Relaxed structures: WMoB4

The Mo and W atoms of WMoB4 were arranged in different patterns on the sites that they share. All patterns used one cell of 24 atoms with 8 of these sites, and the atoms and the lattice relaxed.

WMoB4 (P-3m1), P-3m1 order with 14% unlike pairs, relaxed in PBEsol (VASP):
{"group": "P-3m1", "cell": {"a": 3.002, "c": 13.92}, "sites": [["B", "2c", 0, 0, 0.2502], ["B", "2d", "1/3", "2/3", 0.0232], ["B", "2d", "1/3", "2/3", 0.2504], ["B", "2d", "1/3", "2/3", 0.477], ["Mo", "2d", "1/3", "2/3", 0.6359], ["W", "2d", "1/3", "2/3", 0.864]]}

WMoB4 (P63mc), relaxed in PBEsol (VASP):
{"group": "P6_3mc", "cell": {"a": 3.001, "c": 13.921}, "sites": [["B", "2a", 0, 0, 0.2499], ["B", "2b", "1/3", "2/3", 0.0231], ["B", "2b", "1/3", "2/3", 0.2497], ["B", "2b", "1/3", "2/3", 0.4769], ["Mo", "2b", "1/3", "2/3", 0.6362], ["W", "2b", "1/3", "2/3", 0.8642]]}

WMoB4 (P-6m2), relaxed in PBEsol (VASP):
{"group": "P-6m2", "cell": {"a": 3.001, "c": 13.922}, "sites": [["B", "1a", 0, 0, 0], ["B", "1d", "1/3", "2/3", 0.5], ["B", "1e", "2/3", "1/3", 0], ["B", "1f", "2/3", "1/3", 0.5], ["B", "2g", 0, 0, 0.2273], ["B", "2h", "1/3", "2/3", 0.2736], ["Mo", "2g", 0, 0, 0.3867], ["W", "2h", "1/3", "2/3", 0.1148]]}
